Crystal record: Ta3WSi3 (R3m)

This crystal was modelled from Ta3WC3 (R3m; itself made from Ta4C3 by substitution) by replacing C by Si.

r2SCAN: meta-GGA DFT (VASP), gave the structure
PBEsol: plane-wave DFT (VASP), relaxed for itself

Computing times, on virtual CPUs of a shared AMD EPYC server
Method | k-points | One run
r2SCAN (VASP) | 11×11×11 | 3 min on 6 CPUs
PBEsol (VASP) | 11×11×11 | 3.1 min on 2 CPUs
TASK (VASP) | 11×11×11 | 3 min on 4 CPUs
One run is the wall time to compute the 7-atom cell from scratch, at fixed geometry with those k-points, plus any analysis of its bands, orbitals and charges, which differs between methods.

A machine-learned potential finds that this structure, once disturbed, distorts and gains at least 369 meV per atom. The density of states is a broadened average over interpolated bands, and can be 20% or more from the value at the Fermi level itself.

Property | r2SCAN | PBEsol
Formation energy (eV/atom) | 0.200 | 0.160
Volume per atom (Å³) | 16.96 | 16.64
Density of states at E_F (states/eV per atom) | 0.50 | 0.55

It has no band gap in r2SCAN, and the states at the Fermi level are mainly Ta d and W d. The machine-learned potential MACE-MPA-0 has no result, as its cell changes shape by over a third as it relaxes.

In r2SCAN it is unstable against its elements.

The crystal is trigonal (R3m). Its primitive cell in POSCAR format:
Ta3WSi3
1.0
-3.5579 0 0
1.779 -3.0812 0
1.779 1.0271 10.8272
Si Ta W
3 3 1
Direct
0.9842 0.4921 0.4763
0.0087 0.0044 0.0131
0.8394 0.9197 0.759
0.7707 0.3854 0.1561
0.5613 0.7807 0.342
0.4086 0.2043 0.6129
0.2571 0.6285 0.8856